CdGeSe2 (P4mm)

CdGeSe2 was derived from CdSnS2 (P4mm; itself made from SnO by substitution) by replacing S by Se, then replacing Sn by Ge.

We optimised the atoms and lattice with plane-wave r2SCAN+rVV10 in our DFT code, keeping the symmetry. We then ran LDA (GPAW) on the result. For comparison we relaxed it with rVV10 (our DFT code).

Computing times, on virtual CPUs of a shared Intel Xeon (Granite Rapids) server
Method | k-points | One run
r2SCAN+rVV10 (our DFT code) | 7×7×9 | 89 s on 1 CPU
r2SCAN+rVV10 (VASP) | 7×7×9 | not given
rVV10 (our DFT code) | 7×7×9 | 44 s on 1 CPU
LDA (GPAW) | 7×7×9 | not given
r2SCAN (VASP) | 7×7×9 | not given
One run is the wall time to compute the 4-atom cell from scratch, at fixed geometry with those k-points, plus any analysis of its bands, orbitals and charges, which differs between methods.

A machine-learned potential finds that this structure, once disturbed, distorts and gains at least 235 meV per atom. The density of states is a broadened average over interpolated bands, and can be 20% or more from the value at the Fermi level itself. The Fermi velocity is from interpolated bands, which at times puts it 10 to 20% too low.

The crystal is tetragonal, P4mm (No. 99), with a = 5.014 Å, c = 3.800 Å. Its sites are Se 2c (0, 1/2, 0.996); Cd 1b (1/2, 1/2, 0.722); Ge 1a (0, 0, 0.286).

Formation energy (eV/atom): r2SCAN+rVV10 gives −0.091, rVV10 gives −0.085
Volume per atom (Å³): r2SCAN+rVV10 gives 23.88, rVV10 gives 25.62
Density of states at E_F (states/eV per atom): r2SCAN+rVV10 gives 0.20, rVV10 gives 0.25, LDA gives 0.30
Highest phonon at Γ (cm⁻¹): rVV10 gives 171
Mean Fermi velocity (10⁵ m/s): r2SCAN+rVV10 gives 4.0, rVV10 gives 4.1, LDA gives 4.4

It has no band gap in r2SCAN+rVV10, and the states at the Fermi level are mainly Se p. Local-orbital LDA in the program CP2K disagrees on the volume per atom, giving 21.49 Å³.

At 0 K, rVV10 finds it unstable, with imaginary vibration at the zone centre (down to 97i cm⁻¹).